Computed properties of Ca2OTe (I-42d)

This crystal was derived from Cd2OTe (I-42d) by replacing Cd by Ca.

Our DFT code relaxed the cell in r2SCAN, with our DFT code's soft PAW datasets, plane waves to 500 eV, Gaussian smearing of 0.1 eV. A copy was also relaxed with PBEsol (our DFT code) and the machine-learned potential SevenNet-l3i5.

Computing times, on virtual CPUs of a shared AMD EPYC server
Method | k-points | One run
r2SCAN (our DFT code) | 8×8×8 | 1.9 min on 1 CPU
PBEsol (our DFT code) | 8×8×8 | 71 s on 1 CPU
TM (VASP) | 8×8×8 | not given
r2SCAN+D3(BJ) (our DFT code) | 8×8×8 | 58 s on 1 CPU
HSE06 (our DFT code) | 8×8×8 | 85 s on 12 CPUs
SevenNet-l3i5 | n/a | under 1 s on 1 CPU
One run is the wall time to compute the 8-atom cell from scratch, at fixed geometry with those k-points, plus any analysis of its bands, orbitals and charges, which differs between methods.

The cell's proportions changed by 66% as it relaxed. Spin-orbit coupling is left out of the properties listed below, though the crystal holds Te.

Property | Method and value
Band gap (eV) | r2SCAN gives 2.94, PBEsol gives 2.39
Formation energy (eV/atom) | r2SCAN gives −2.381, PBEsol gives −2.187, SevenNet-l3i5 gives −2.151
Volume per atom (Å³) | r2SCAN gives 24.46, PBEsol gives 23.67, SevenNet-l3i5 gives 24.66
Harmonic-mean electron mass (m_e) | r2SCAN gives 0.283, PBEsol gives 0.259

In r2SCAN the gap is indirect; the valence edge is mainly Te p; the conduction edge is mainly Ca s and Te s.

At 0 K, r2SCAN finds no imaginary vibration at the zone centre, though PBEsol finds it unstable against strain.

The crystal is tetragonal (I-42d). Its primitive cell in JSON:
{"lattice_angstrom": [[3.4611, -3.4611, 4.0842], [-3.4611, 3.4611, 4.0842], [-3.4611, -3.4611, -4.0842]], "species": ["O", "O", "Ca", "Ca", "Ca", "Ca", "Te", "Te"], "fractional": [[0.75, 0.25, 0.5], [0.0, 0.0, 0.0], [0.7299, 0.625, 0.6049], [0.375, 0.9799, 0.1049], [0.0201, 0.125, 0.3951], [0.875, 0.2701, 0.8951], [0.25, 0.75, 0.5], [0.5, 0.5, 0.0]]}